Relaxed structures: MnN

Films of MnN were cut with (100), (110) or (101) faces. Each has the bulk's composition, and bare surfaces. The in-plane lattice was held at the bulk's, and all atoms relaxed.

MnN (I4/m), relaxed in PBEsol:
{"group": "I4/m", "cell": {"a": 7.432, "c": 2.995}, "sites": [["Mn", "8h", 0.1375, 0.3158, 0], ["N", "8h", 0.0954, 0.7489, 0]]}

The (100) surface of MnN (I4/m), 11.1 Å film, spin-polarized, relaxed in PBEsol:
24
Lattice="2.994 0 0 0 7.4326 0 0 0 22.727" pbc="T T F"
N 0 5.683 6.541
Mn 0 2.9 7.022
Mn 1.497 5.098 7.268
N 0 1.103 7.463
N 1.497 3.414 7.885
Mn 0 6.839 8.064
Mn 1.497 1.634 8.432
N 1.497 6.075 8.803
N 1.497 1.805 10.219
Mn 1.497 6.15 10.594
Mn 0 1.011 10.889
N 1.497 4.412 11.249
N 0 6.737 11.478
Mn 1.497 2.705 11.838
Mn 0 4.999 12.133
N 0 1.911 12.508
N 0 5.074 13.924
Mn 0 2.082 14.295
Mn 1.497 4.31 14.663
N 0 0.302 14.842
N 1.497 2.614 15.264
Mn 0 6.05 15.459
Mn 1.497 0.816 15.705
N 1.497 5.465 16.186

The (100) surface of MnN (I4/m), 11.1 Å film, spin-polarized, relaxed in r2SCAN (doubtful):
24
Lattice="3.0137 0 0 0 7.4856 0 0 0 22.727" pbc="T T F"
Mn 0 2.845 6.398
N 0 5.839 6.441
Mn 1.507 5.123 7.079
N 0 1.144 7.321
N 1.507 3.344 7.417
Mn 0 6.933 8.077
Mn 1.507 1.666 8.39
N 1.507 5.893 8.737
N 1.507 1.96 10.271
Mn 1.507 6.079 10.48
Mn 0 0.96 10.685
N 0 6.721 11.283
N 1.507 4.507 11.444
Mn 1.507 2.783 12.042
Mn 0 5.149 12.247
N 0 1.782 12.456
N 0 5.335 13.99
Mn 0 2.077 14.337
Mn 1.507 4.296 14.65
N 0 0.399 15.31
N 1.507 2.599 15.406
Mn 0 6.105 15.648
Mn 1.507 0.898 16.329
N 1.507 5.389 16.286

The (110) surface of MnN (I4/m), 15.8 Å film, relaxed in PBEsol:
24
Lattice="5.4647 0.0019 0 -0.8212 2.8792 0 0 0 27.1258" pbc="T T F"
N 2.684 2.322 6.549
Mn 2.405 0.686 7.075
N 0.758 0.216 7.512
Mn 3.719 2.617 8.051
Mn 0.448 1.684 8.649
N 4.2 1.198 9.068
Mn 2.694 0.768 9.968
N 1.276 1.921 10.18
N 3.307 0.943 11.728
Mn 1.896 2.097 11.894
N 0.39 1.668 12.782
Mn 4.152 1.184 13.297
Mn 0.902 0.257 13.828
N 3.843 2.653 14.344
Mn 2.337 2.223 15.231
N 1.747 0.498 15.398
N 2.957 2.4 16.945
Mn 2.36 0.673 17.158
N 0.855 0.244 18.057
Mn 3.785 2.636 18.477
Mn 0.514 1.703 19.075
N 4.296 1.225 19.614
Mn 2.649 0.755 20.051
N 1.549 1.999 20.577

The (101) surface of MnN (I4/m), 8.3 Å film, spin-polarized, relaxed in PBEsol:
24
Lattice="5.4647 0.0005 0 -0.4106 5.4492 0 0 0 20.3153" pbc="T T F"
N 2.705 1.402 6.555
Mn 3.683 2.826 6.729
N -0.088 2.59 7.076
Mn 1.95 5.215 7.159
N 3.453 4.384 7.619
Mn 1.368 1.89 7.743
N 0.864 0.131 8.08
Mn 5.138 3.978 8.266
Mn 2.924 3.752 9.291
N 2.043 2.204 9.439
Mn 1.54 0.473 9.752
N 4.616 3.33 9.898
N 2.615 5.17 10.418
Mn 0.636 2.577 10.563
N 0.133 0.847 10.876
Mn 4.306 4.748 11.025
Mn 2.092 4.522 12.05
N 1.312 2.919 12.235
Mn 0.808 1.161 12.572
N 3.777 4.116 12.696
N 2.264 0.461 13.239
Mn -0.185 3.284 13.156
Mn 3.958 0.224 13.587
N 4.936 1.649 13.76
